Relaxed structures: Nb2CSe2

The crystal structure of Nb2CSe2 was changed from P-3m1 to R-3m or C2/m. The composition was held, and the atoms and the lattice relaxed within each structure's symmetry.

Nb2CSe2 (P-3m1), relaxed in r2SCAN+D3(BJ) (our DFT code):
{"group": "P-3m1", "cell": {"a": 3.318, "c": 9.018}, "sites": [["C", "1a", 0, 0, 0], ["Nb", "2d", "1/3", "2/3", 0.1286], ["Se", "2d", "1/3", "2/3", 0.6736]]}

Nb2CSe2 (P-3m1), relaxed in rVV10 (our DFT code):
{"group": "P-3m1", "cell": {"a": 3.358, "c": 9.135}, "sites": [["C", "1a", 0, 0, 0], ["Nb", "2d", "1/3", "2/3", 0.1279], ["Se", "2d", "1/3", "2/3", 0.6724]]}

Nb2CSe2 (P-3m1), relaxed in vdW-DF3-opt2 (Quantum ESPRESSO):
{"group": "P-3m1", "cell": {"a": 3.31, "c": 9.037}, "sites": [["C", "1a", 0, 0, 0], ["Nb", "2d", "1/3", "2/3", 0.1285], ["Se", "2d", "1/3", "2/3", 0.6714]]}

Nb2CSe2 (P-3m1), relaxed in HSE06+D3(BJ) (our DFT code):
{"group": "P-3m1", "cell": {"a": 3.258, "c": 8.723}, "sites": [["C", "1a", 0, 0, 0], ["Nb", "2d", "1/3", "2/3", 0.1327], ["Se", "2d", "1/3", "2/3", 0.6635]]}

Nb2CSe2 (P-3m1), relaxed in optB88-vdW (CP2K):
{"group": "P-3m1", "cell": {"a": 3.343, "c": 9.168}, "sites": [["C", "1a", 0, 0, 0], ["Nb", "2d", "1/3", "2/3", 0.1266], ["Se", "2d", "1/3", "2/3", 0.6758]]}

Nb2CSe2 (R-3m), started as R-3m, relaxed in rVV10 (our DFT code):
{"group": "R-3m", "cell": {"a": 3.362, "c": 27.453}, "sites": [["C", "3a", 0, 0, 0], ["Nb", "6c", 0, 0, 0.3759], ["Se", "6c", 0, 0, 0.2245]]}

Nb2CSe2 (R-3m), started as R-3m, relaxed in vdW-DF3-opt2 (Quantum ESPRESSO):
{"group": "R-3m", "cell": {"a": 3.314, "c": 27.208}, "sites": [["C", "3a", 0, 0, 0], ["Nb", "6c", 0, 0, 0.376], ["Se", "6c", 0, 0, 0.2244]]}

Nb2CSe2 (R-3m), started as R-3m, relaxed in HSE06+D3(BJ) (our DFT code):
{"group": "R-3m", "cell": {"a": 3.264, "c": 26.277}, "sites": [["C", "3a", 0, 0, 0], ["Nb", "6c", 0, 0, 0.3773], ["Se", "6c", 0, 0, 0.2219]]}

Nb2CSe2 (R-3m), started as R-3m, relaxed in optB88-vdW (CP2K):
{"group": "R-3m", "cell": {"a": 3.346, "c": 27.56}, "sites": [["C", "3a", 0, 0, 0], ["Nb", "6c", 0, 0, 0.3754], ["Se", "6c", 0, 0, 0.2256]]}
